Crystal record: HfZnSb (F-43m)

This crystal was modelled from HfCoSb (F-43m) by replacing Co by Zn.

We optimised the atoms and lattice with plane-wave PBE in VASP, keeping the symmetry. For comparison we relaxed it with the machine-learned potential SevenNet-0, r2SCAN (VASP) and LDA (GPAW).

Computing times, on virtual CPUs of a shared server
Method | k-points | One run
PBE (VASP) | 11×11×11 | not given
LDA (GPAW) | 11×11×11 | 86 s on 2 CPUs
r2SCAN (VASP) | 11×11×11 | not given
SevenNet-0 | n/a | under 1 s on 1 CPU
One run is the wall time to compute the 3-atom cell from scratch, at fixed geometry with those k-points, plus any analysis of its bands, orbitals and charges, which differs between methods.

A machine-learned potential finds that this structure, once disturbed, distorts and gains at least 454 meV per atom. The density of states is a broadened average over interpolated bands, and can be 20% or more from the value at the Fermi level itself. The Fermi velocity is from interpolated bands, which at times puts it 10 to 20% too low.

The crystal is cubic (F-43m). Its primitive cell in fractional coordinates:
a, b, c = 4.714, 4.714, 4.714 Å; α, β, γ = 60°, 60°, 60°
Zn 0 0 0
Sb 0.25 0.25 0.25
Hf 0.5 0.5 0.5

Formation energy (eV/atom): PBE gives 0.371, SevenNet-0 gives 0.154, r2SCAN gives 0.392
Volume per atom (Å³): PBE gives 24.70, SevenNet-0 gives 24.57, r2SCAN gives 24.04, LDA gives 22.61
Density of states at E_F (states/eV per atom): PBE gives 1.30, r2SCAN gives 1.27, LDA gives 1.28
Highest phonon at Γ (cm⁻¹): PBE gives 124, SevenNet-0 gives 148
Mean Fermi velocity (10⁵ m/s): PBE gives 3.2, r2SCAN gives 3.1, LDA gives 3.1

It has no band gap in PBE.

At 0 K, PBE finds no imaginary vibration at the zone centre, though SevenNet-0 finds it unstable against strain. In PBE it is unstable against its elements.